Relaxed structures: Ba3Lu4O9

In Ba3Lu4O9, a fraction x of the Ba atoms was replaced by Sr. Every composition used one cell of 16 atoms with 3 of these sites, and the atoms and the lattice relaxed.

Ba3Lu4O9 (R3), relaxed in HSE06 (VASP):
{"group": "R3", "cell": {"a": 6.014, "c": 24.987}, "sites": [["Ba", "3a", 0, 0, 0.0007], ["Ba", "3a", 0, 0, 0.4153], ["Ba", "3a", 0, 0, 0.8379], ["Lu", "3a", 0, 0, 0.1382], ["Lu", "3a", 0, 0, 0.263], ["Lu", "3a", 0, 0, 0.5769], ["Lu", "3a", 0, 0, 0.7015], ["O", "9b", 0.0174, 0.5781, 0.866], ["O", "9b", 0.1041, 0.3478, 0.309], ["O", "9b", 0.1181, 0.7833, 0.7527]]}

Ba3Lu4O9 (R3), relaxed in PBEsol (VASP):
{"group": "R3", "cell": {"a": 5.968, "c": 24.783}, "sites": [["Ba", "3a", 0, 0, 0.0005], ["Ba", "3a", 0, 0, 0.4148], ["Ba", "3a", 0, 0, 0.838], ["Lu", "3a", 0, 0, 0.1382], ["Lu", "3a", 0, 0, 0.263], ["Lu", "3a", 0, 0, 0.5769], ["Lu", "3a", 0, 0, 0.7016], ["O", "9b", 0.0169, 0.5766, 0.8659], ["O", "9b", 0.1059, 0.3468, 0.3093], ["O", "9b", 0.1183, 0.7832, 0.7527]]}

Ba3Lu4O9 (R3), relaxed in r2SCAN (VASP):
{"group": "R3", "cell": {"a": 6.012, "c": 24.93}, "sites": [["Ba", "3a", 0, 0, 0.1616], ["Ba", "3a", 0, 0, 0.5829], ["Ba", "3a", 0, 0, 0.9996], ["Lu", "3a", 0, 0, 0.2985], ["Lu", "3a", 0, 0, 0.423], ["Lu", "3a", 0, 0, 0.7371], ["Lu", "3a", 0, 0, 0.8619], ["O", "9b", 0.001, 0.5441, 0.5806], ["O", "9b", 0.014, 0.4412, 0.0244], ["O", "9b", 0.1113, 0.7619, 0.468]]}

Ba2SrLu4O9 (R3), relaxed in PBEsol (VASP):
{"group": "R3", "cell": {"a": 5.924, "c": 24.685}, "sites": [["Ba", "3a", 0, 0, 0.4254], ["Ba", "3a", 0, 0, 0.8401], ["Lu", "3a", 0, 0, 0.1377], ["Lu", "3a", 0, 0, 0.2639], ["Lu", "3a", 0, 0, 0.577], ["Lu", "3a", 0, 0, 0.7003], ["O", "9b", 0.0147, 0.5685, 0.8639], ["O", "9b", 0.0728, 0.3515, 0.3065], ["O", "9b", 0.1139, 0.7793, 0.7515], ["Sr", "3a", 0, 0, 0.0064]]}

Ba2SrLu4O9 (R3), relaxed in r2SCAN (VASP):
{"group": "R3", "cell": {"a": 5.965, "c": 24.826}, "sites": [["Ba", "3a", 0, 0, 0.1595], ["Ba", "3a", 0, 0, 0.5759], ["Lu", "3a", 0, 0, 0.2996], ["Lu", "3a", 0, 0, 0.423], ["Lu", "3a", 0, 0, 0.7363], ["Lu", "3a", 0, 0, 0.8622], ["O", "9b", 0.0012, 0.55, 0.5818], ["O", "9b", 0.0178, 0.4069, 0.0267], ["O", "9b", 0.1157, 0.7675, 0.4693], ["Sr", "3a", 0, 0, 0.9935]]}

BaSr2Lu4O9 (R3), relaxed in PBEsol (VASP):
{"group": "R3", "cell": {"a": 5.883, "c": 24.627}, "sites": [["Ba", "3a", 0, 0, 0.5838], ["Lu", "3a", 0, 0, 0.2997], ["Lu", "3a", 0, 0, 0.424], ["Lu", "3a", 0, 0, 0.7361], ["Lu", "3a", 0, 0, 0.8607], ["O", "9b", 0.0019, 0.5468, 0.5808], ["O", "9b", 0.0156, 0.4113, 0.025], ["O", "9b", 0.0781, 0.7263, 0.467], ["Sr", "3a", 0, 0, 0.1662], ["Sr", "3a", 0, 0, 0.9949]]}

BaSr2Lu4O9 (R3), relaxed in r2SCAN (VASP):
{"group": "R3", "cell": {"a": 5.92, "c": 24.771}, "sites": [["Ba", "3a", 0, 0, 0.5826], ["Lu", "3a", 0, 0, 0.2998], ["Lu", "3a", 0, 0, 0.4238], ["Lu", "3a", 0, 0, 0.7363], ["Lu", "3a", 0, 0, 0.8607], ["O", "9b", 0.0014, 0.5411, 0.5807], ["O", "9b", 0.0158, 0.4119, 0.0252], ["O", "9b", 0.0795, 0.7282, 0.4672], ["Sr", "3a", 0, 0, 0.1661], ["Sr", "3a", 0, 0, 0.9948]]}

Sr3Lu4O9 (R3), relaxed in PBEsol (VASP):
{"group": "R3", "cell": {"a": 5.842, "c": 24.649}, "sites": [["Lu", "3a", 0, 0, 0.2977], ["Lu", "3a", 0, 0, 0.4233], ["Lu", "3a", 0, 0, 0.7368], ["Lu", "3a", 0, 0, 0.8615], ["O", "9b", 0.0053, 0.5866, 0.5809], ["O", "9b", 0.0117, 0.4147, 0.0221], ["O", "9b", 0.0739, 0.7184, 0.4646], ["Sr", "3a", 0, 0, 0.1664], ["Sr", "3a", 0, 0, 0.599], ["Sr", "3a", 0, 0, 0.9958]]}

Sr3Lu4O9 (R3), relaxed in r2SCAN (VASP):
{"group": "R3", "cell": {"a": 5.878, "c": 24.784}, "sites": [["Lu", "3a", 0, 0, 0.1385], ["Lu", "3a", 0, 0, 0.2632], ["Lu", "3a", 0, 0, 0.5768], ["Lu", "3a", 0, 0, 0.7022], ["O", "9b", 0.0222, 0.6141, 0.8687], ["O", "9b", 0.0818, 0.3452, 0.3111], ["O", "9b", 0.0869, 0.7485, 0.7524], ["Sr", "3a", 0, 0, 0.0042], ["Sr", "3a", 0, 0, 0.4015], ["Sr", "3a", 0, 0, 0.8336]]}
